Monoclinic Ca4TeSBr2 from first principles

This crystal was derived from Ba4TeSI2 (P2/m) by replacing Ba by Ca, then replacing I by Br.

Method
Structure relaxed by r2SCAN in a DFT program. Relaxed separately: the hybrid HSE06, PBEsol and r2SCAN+D3(BJ)-ATM+SOC.

Computing times, on virtual CPUs of a shared AMD EPYC server
Method | k-points | One run
r2SCAN | 5×8×5 | 72 s on 1 CPU
PBEsol | 5×8×5 | 46 s on 1 CPU
r2SCAN+D3(BJ)-ATM+SOC | 5×8×5 | 1.8 min on 2 CPUs
HSE06 | 4×7×4 | 48 s on 4 CPUs
One run is the wall time to compute the 8-atom cell from scratch, at fixed geometry with those k-points, plus any analysis of its bands, orbitals and charges, which differs between methods.

The formation energy's elemental references include the Br2 molecule and the S8 molecule. HSE06 tends to make a metal's bands too wide and its moments too large, so a GGA is often nearer to measurement. The density of states is a broadened average over interpolated bands, and can be 20% or more from the value at the Fermi level itself.

Properties
Property | r2SCAN | HSE06 | PBEsol | r2SCAN+D3(BJ)-ATM+SOC
Formation energy (eV/atom) | −1.845 | −1.678 | −1.690 | −1.907
Volume per atom (Å³) | 27.33 | 27.71 | 26.27 | 26.73
Bulk modulus (GPa) | n/a | 31 | 36 | n/a
Density of states within 0.4 eV of E_F (states/eV per atom) | 0.47 | 0.43 | 0.47 | 0.45
Shear modulus (GPa) | n/a | 19 | 22 | n/a
Debye temperature from elasticity (K) | n/a | 248 | 266 | n/a

It has no band gap in r2SCAN, and the states at the Fermi level are mainly Ca d. It has none in HSE06 either.

Stability
At 0 K, r2SCAN finds no imaginary vibration at the zone centre.

Structure
{"space_group": "P2/m (No. 10)", "abc_angstrom": [7.317, 4.249, 7.465], "angles": [90, 109.61, 90], "sites": [["S", "1f", 0, 0.5, 0.5], ["Te", "1a", 0, 0, 0], ["Br", "1e", 0.5, 0.5, 0], ["Br", "1g", 0.5, 0, 0.5], ["Ca", "2m", 0.2189, 0, 0.7171], ["Ca", "2n", 0.234, 0.5, 0.2718]]}